Computed properties of LuScAsTe (R3m)

This crystal was modelled from YScAsTe (R3m) by replacing Y by Lu.

The geometry is from r2SCAN (our DFT code, 500 eV cutoff) under symmetry constraints. Values from the hybrid HSE06 (our DFT code) follow a separate relaxation.

Computing times, on virtual CPUs of a shared AMD EPYC server
Method | k-points | One run
r2SCAN (our DFT code) | 11×11×11 | 97 s on 1 CPU
LAK (VASP) | 11×11×11 | not given
OFR2 (VASP) | 11×11×11 | not given
HISS (our DFT code) | 9×9×9 | 57 s on 8 CPUs
HSE06 (our DFT code) | 9×9×9 | 47 s on 8 CPUs
One run is the wall time to compute the 4-atom cell from scratch, at fixed geometry with those k-points, plus any analysis of its bands, orbitals and charges, which differs between methods.

The plasma energy is the unscreened one, from the bands' slopes on the Fermi surface, which was sampled on a fine grid of its own, and not on the k-mesh. It is not the plasmon's energy, which is shifted by transitions between bands. Among metals that have been measured, Drude fits to optical data mostly come within 10% of such values for simple and noble metals. They are up to about 40% lower for transition metals and their compounds, and lower still for strongly correlated ones. The mean over directions is a root mean square, and can be far from the value in any one direction: here the values in the basal plane and along c differ by a factor of up to 2.3. The resistivity is only the part that phonons cause in a perfect, ordered crystal, by the Boltzmann equation with harmonic phonons and no thermal expansion. In tests, half of 74 compounds measured 1.1 to 2 times r2SCAN's value, or 1.2 to 2.1 times PBEsol's, in part from their defects. A quarter measured more, carbides often several times as much, and a few about a third less than was computed. The mean over directions is the inverse of the mean conductivity, and is near a polycrystal's value. HSE06 tends to make a metal's bands too wide and its moments too large, so a GGA is often nearer to measurement.

The crystal is trigonal (R3m). Its primitive cell in JSON:
{"lattice_angstrom": [[-3.9873, 0.0, 0.0], [1.9936, -3.4531, 0.0], [1.9936, 1.151, 6.9894]], "species": ["Sc", "As", "Lu", "Te"], "fractional": [[0.6198, 0.8099, 0.4297], [0.8212, 0.4106, 0.2318], [0.0011, 0.0005, 0.0016], [0.4713, 0.2357, 0.707]]}

Formation energy (eV/atom): r2SCAN gives −1.517, HSE06 gives −1.512
Volume per atom (Å³): r2SCAN gives 24.06, HSE06 gives 24.03
Resistivity from phonons at 300 K (mean over directions), in μΩ cm: r2SCAN gives 45.0
Drude plasma energy (mean over directions), in eV: r2SCAN gives 3.05

It has no band gap in r2SCAN, and the states at the Fermi level are mainly Lu d and Sc d. It has none in HISS or HSE06 either. PBEsol in our DFT code disagrees on the resistivity from phonons at 300 K (mean over directions), giving 32.7 μΩ cm.

At 0 K, r2SCAN finds no imaginary vibration in a supercell of 256 atoms.